Trigonal TiInCl6 from first principles

TiInCl6 was derived from TiInF6 (R-3) by replacing F by Cl.

How was it computed?
The geometry is from PBEsol (our DFT code, 420 eV cutoff) under symmetry constraints. Values from the hybrid HSE06 (our DFT code) and the machine-learned potential SevenNet-l3i5 follow a separate relaxation.

Computing times, on virtual CPUs of a shared AMD EPYC server
Method | k-points | One run
PBEsol (our DFT code) | 7×7×7 | 30 s on 1 CPU
r2SCAN (our DFT code) | 7×7×7 | 37 s on 1 CPU
mBEEF (VASP) | 7×7×7 | not given
HSE06 (our DFT code) | 6×6×6 | 51 s on 4 CPUs
SevenNet-l3i5 | n/a | under 1 s on 1 CPU
PBEsol+DMFT (w2dynamics) | 8×8×8 | not given
One run is the wall time to compute the 8-atom cell from scratch, at fixed geometry with those k-points, plus any analysis of its bands, orbitals and charges, which differs between methods. DMFT's k-points and times are for primitive cells, which can have fewer atoms, and one run covers its bands and all the iterations of its loop.

A machine-learned potential finds that this structure, once disturbed, distorts and gains at least 36 meV per atom. HSE06 tends to make a metal's bands too wide and its moments too large, so a GGA is often nearer to measurement. The density of states is a broadened average over interpolated bands, and can be 20% or more from the value at the Fermi level itself.

Where are the atoms?
The crystal is trigonal (R-3). Its primitive cell in extended XYZ format, in Å:
8
Lattice="3.0928 1.7856 5.6179 -3.0928 1.7856 5.6179 0 -3.5713 5.6179" pbc="T T T"
Cl -1.007 -1.654 7.076
Cl 1.007 1.654 9.777
Cl -0.93 1.699 7.076
Cl 0.93 -1.699 9.777
Cl 1.936 -0.045 7.076
Cl -1.936 0.045 9.777
Ti 0 0 8.427
In 0 0 0

What does the calculation predict?
Property | Method and value
Formation energy (eV/atom) | PBEsol gives −1.366, HSE06 gives −1.375, SevenNet-l3i5 gives −1.331
Volume per atom (Å³) | PBEsol gives 23.27, HSE06 gives 24.53, SevenNet-l3i5 gives 25.00
Bulk modulus (GPa) | PBEsol gives 25, HSE06 gives 21, SevenNet-l3i5 gives 18
Density of states at E_F (states/eV per atom) | PBEsol gives 0.34, HSE06 gives 0.23
Shear modulus (GPa) | PBEsol gives 19, HSE06 gives 18, SevenNet-l3i5 gives 15

It has no band gap in PBEsol, and the states at the Fermi level are mainly Ti d. It has none in HSE06 either. The hybrid HSE06 in the program VASP has no result, as it failed a test of convergence. Dynamical mean-field theory (PBEsol+DMFT in w2dynamics; U = 4.6 eV and J = 0.57 eV on Ti d; a static U of 4 eV on Cl p) describes the paramagnet at 600 K. Such results depend on U and J, and some true Mott insulators stay metals. The paramagnet is a bad metal, in which d electrons of Ti scatter too strongly to form quasiparticles, so it has no mass enhancement. It has unscreened d moments of up to 0.9 μB.

What is known of its stability?
At 0 K, PBEsol finds no imaginary vibration at the zone centre.